Crystal record: Pt3Zn2O8 (C2/m)

Pt3Zn2O8 was derived from Pd3Zn2O8 (C2/m) by replacing Pd by Pt.

How was it computed?
VASP relaxed the cell in r2SCAN, with PBE PAW potentials (O, Zn, Pt), a 520 eV cutoff, Gaussian smearing of 0.02 eV. That geometry also served for the hybrid HSE06 (VASP). A copy was also relaxed with PBEsol (Quantum ESPRESSO).

Computing times, on virtual CPUs of a shared Intel Xeon server
Method | k-points | One run
r2SCAN (VASP) | 5×5×5 | not given
r2SCAN (GPAW) | 5×5×5 | 12 min on 8 CPUs
PBEsol (Quantum ESPRESSO) | 5×5×5 | not given
HSE06 (VASP) | 3×3×3 | not given
One run is the wall time to compute the 13-atom cell from scratch, at fixed geometry with those k-points, plus any analysis of its bands, orbitals and charges, which differs between methods.

Spin-orbit coupling is left out of the properties listed below, though the crystal holds Pt.

Where are the atoms?
The crystal is monoclinic (C2/m). Its primitive cell in POSCAR format:
Pt3Zn2O8
1.0
4.7882 -3.019 0.0103
4.7882 3.019 0.0103
-1.0205 0 5.2336
O Zn Pt
8 2 3
Direct
0.1053 0.1053 0.3645
0.8947 0.8947 0.6355
0.3932 0.3932 0.6223
0.6068 0.6068 0.3777
0.8954 0.35 0.8571
0.1046 0.65 0.1429
0.65 0.1046 0.1429
0.35 0.8954 0.8571
0.3054 0.3054 0.9224
0.6946 0.6946 0.0776
0 0 0
0.7491 0.2509 0.5
0.2509 0.7491 0.5

Zn has 5 O at 1.94 to 2.20 Å; Pt has 6 O at 2.00 to 2.05 Å.

What is known of its stability?
At 0 K, the machine-learned potential MACE-MPA-0 finds no imaginary vibration in a supercell of 26 atoms.

What does the calculation predict?
Property | Method and value
Band gap (eV) | r2SCAN gives 1.43, HSE06 gives 2.74, PBEsol gives 1.12
Formation energy (eV/atom) | r2SCAN gives −0.930, PBEsol gives −0.833
Volume per atom (Å³) | r2SCAN gives 11.64, PBEsol gives 11.50
Harmonic-mean electron mass (m_e) | r2SCAN gives 0.975
Harmonic-mean hole mass (m_e) | r2SCAN gives 1.57, PBEsol gives 1.51

In r2SCAN the gap is indirect; the valence edge is mainly O p and Pt d.